Relaxed structures: TiNb2TaSi4

In TiNb2TaSi4, every Ti atom was replaced by V or Hf. Each began in the structure of TiNb2TaSi4, and the atoms and the lattice relaxed within its symmetry.

TiNb2TaSi4 (Pmm2), unstable to distortion according to a learned potential, relaxed in PBE (VASP):
{"group": "Pmm2", "cell": {"a": 3.504, "b": 7.636, "c": 4.689}, "sites": [["Nb", "1a", 0, 0, 0.0198], ["Nb", "1c", 0.5, 0, 0.5157], ["Si", "2g", 0, 0.2511, 0.5952], ["Si", "2h", 0.5, 0.2552, 0.0724], ["Ta", "1d", 0.5, 0.5, 0.5163], ["Ti", "1b", 0, 0.5, 0.0189]]}
